Relaxed structures: Ti4CoCu8Al3

Biaxial strain was applied to Ti4CoCu8Al3 in the (001) plane. Positive strain is tensile. The atoms and the rest of the lattice relaxed, so that the only stress is the imposed one.

Ti4CoCu8Al3 (P4/mmm), -1.6% biaxial strain in the (001) plane, spin-polarized, relaxed in PBEsol:
{"group": "P4/mmm", "cell": {"a": 2.828, "c": 26.034}, "sites": [["Al", "1b", 0, 0, 0.5], ["Al", "2g", 0, 0, 0.2452], ["Co", "1a", 0, 0, 0], ["Cu", "2h", 0.5, 0.5, 0.0524], ["Cu", "2h", 0.5, 0.5, 0.1859], ["Cu", "2h", 0.5, 0.5, 0.3046], ["Cu", "2h", 0.5, 0.5, 0.4407], ["Ti", "2g", 0, 0, 0.118], ["Ti", "2g", 0, 0, 0.3725]]}

Ti4CoCu8Al3 (P4/mmm), -1.6% biaxial strain in the (001) plane, spin-polarized, relaxed in r2SCAN (doubtful):
{"group": "P4/mmm", "cell": {"a": 2.841, "c": 26.236}, "sites": [["Al", "1b", 0, 0, 0.5], ["Al", "2g", 0, 0, 0.2458], ["Co", "1a", 0, 0, 0], ["Cu", "2h", 0.5, 0.5, 0.0529], ["Cu", "2h", 0.5, 0.5, 0.1874], ["Cu", "2h", 0.5, 0.5, 0.3041], ["Cu", "2h", 0.5, 0.5, 0.4418], ["Ti", "2g", 0, 0, 0.1186], ["Ti", "2g", 0, 0, 0.3729]]}

Ti4CoCu8Al3 (P4/mmm), -0.8% biaxial strain in the (001) plane, spin-polarized, relaxed in PBEsol:
{"group": "P4/mmm", "cell": {"a": 2.851, "c": 25.704}, "sites": [["Al", "1b", 0, 0, 0.5], ["Al", "2g", 0, 0, 0.2444], ["Co", "1a", 0, 0, 0], ["Cu", "2h", 0.5, 0.5, 0.0516], ["Cu", "2h", 0.5, 0.5, 0.1849], ["Cu", "2h", 0.5, 0.5, 0.304], ["Cu", "2h", 0.5, 0.5, 0.4406], ["Ti", "2g", 0, 0, 0.1169], ["Ti", "2g", 0, 0, 0.3721]]}

Ti4CoCu8Al3 (P4/mmm), -0.8% biaxial strain in the (001) plane, spin-polarized, relaxed in r2SCAN (doubtful):
{"group": "P4/mmm", "cell": {"a": 2.864, "c": 25.954}, "sites": [["Al", "1b", 0, 0, 0.5], ["Al", "2g", 0, 0, 0.2453], ["Co", "1a", 0, 0, 0], ["Cu", "2h", 0.5, 0.5, 0.0525], ["Cu", "2h", 0.5, 0.5, 0.1869], ["Cu", "2h", 0.5, 0.5, 0.3037], ["Cu", "2h", 0.5, 0.5, 0.4417], ["Ti", "2g", 0, 0, 0.118], ["Ti", "2g", 0, 0, 0.3726]]}

Ti4CoCu8Al3 (P4/mmm), +0.8% biaxial strain in the (001) plane, spin-polarized, relaxed in PBEsol:
{"group": "P4/mmm", "cell": {"a": 2.897, "c": 25.102}, "sites": [["Al", "1b", 0, 0, 0.5], ["Al", "2g", 0, 0, 0.2434], ["Co", "1a", 0, 0, 0], ["Cu", "2h", 0.5, 0.5, 0.051], ["Cu", "2h", 0.5, 0.5, 0.1837], ["Cu", "2h", 0.5, 0.5, 0.3033], ["Cu", "2h", 0.5, 0.5, 0.4403], ["Ti", "2g", 0, 0, 0.1156], ["Ti", "2g", 0, 0, 0.3717]]}

Ti4CoCu8Al3 (P4/mmm), +0.8% biaxial strain in the (001) plane, spin-polarized, relaxed in r2SCAN (doubtful):
{"group": "P4/mmm", "cell": {"a": 2.91, "c": 25.39}, "sites": [["Al", "1b", 0, 0, 0.5], ["Al", "2g", 0, 0, 0.2445], ["Co", "1a", 0, 0, 0], ["Cu", "2h", 0.5, 0.5, 0.0522], ["Cu", "2h", 0.5, 0.5, 0.1858], ["Cu", "2h", 0.5, 0.5, 0.3031], ["Cu", "2h", 0.5, 0.5, 0.4415], ["Ti", "2g", 0, 0, 0.1171], ["Ti", "2g", 0, 0, 0.3721]]}

Ti4CoCu8Al3 (P4/mmm), +1.6% biaxial strain in the (001) plane, spin-polarized, relaxed in PBEsol:
{"group": "P4/mmm", "cell": {"a": 2.92, "c": 24.8}, "sites": [["Al", "1b", 0, 0, 0.5], ["Al", "2g", 0, 0, 0.2431], ["Co", "1a", 0, 0, 0], ["Cu", "2h", 0.5, 0.5, 0.051], ["Cu", "2h", 0.5, 0.5, 0.1832], ["Cu", "2h", 0.5, 0.5, 0.3032], ["Cu", "2h", 0.5, 0.5, 0.4401], ["Ti", "2g", 0, 0, 0.1152], ["Ti", "2g", 0, 0, 0.3716]]}

Ti4CoCu8Al3 (P4/mmm), +1.6% biaxial strain in the (001) plane, spin-polarized, relaxed in r2SCAN (doubtful):
{"group": "P4/mmm", "cell": {"a": 2.933, "c": 25.102}, "sites": [["Al", "1b", 0, 0, 0.5], ["Al", "2g", 0, 0, 0.2441], ["Co", "1a", 0, 0, 0], ["Cu", "2h", 0.5, 0.5, 0.0521], ["Cu", "2h", 0.5, 0.5, 0.1852], ["Cu", "2h", 0.5, 0.5, 0.3029], ["Cu", "2h", 0.5, 0.5, 0.4413], ["Ti", "2g", 0, 0, 0.1166], ["Ti", "2g", 0, 0, 0.372]]}

Ti4CoCu8Al3 (P4/mmm), +1.6% biaxial strain in the (001) plane, other dimensions held, spin-polarized, relaxed in PBEsol:
{"group": "P4/mmm", "cell": {"a": 2.92, "c": 25.4}, "sites": [["Al", "1b", 0, 0, 0.5], ["Al", "2g", 0, 0, 0.2431], ["Co", "1a", 0, 0, 0], ["Cu", "2h", 0.5, 0.5, 0.0507], ["Cu", "2h", 0.5, 0.5, 0.1832], ["Cu", "2h", 0.5, 0.5, 0.3032], ["Cu", "2h", 0.5, 0.5, 0.4401], ["Ti", "2g", 0, 0, 0.1151], ["Ti", "2g", 0, 0, 0.3715]]}

Ti4CoCu8Al3 (P4/mmm), +1.6% biaxial strain in the (001) plane, other dimensions held, spin-polarized, relaxed in r2SCAN (doubtful):
{"group": "P4/mmm", "cell": {"a": 2.933, "c": 25.676}, "sites": [["Al", "1b", 0, 0, 0.5], ["Al", "2g", 0, 0, 0.2442], ["Co", "1a", 0, 0, 0], ["Cu", "2h", 0.5, 0.5, 0.052], ["Cu", "2h", 0.5, 0.5, 0.1856], ["Cu", "2h", 0.5, 0.5, 0.3029], ["Cu", "2h", 0.5, 0.5, 0.4415], ["Ti", "2g", 0, 0, 0.1168], ["Ti", "2g", 0, 0, 0.372]]}
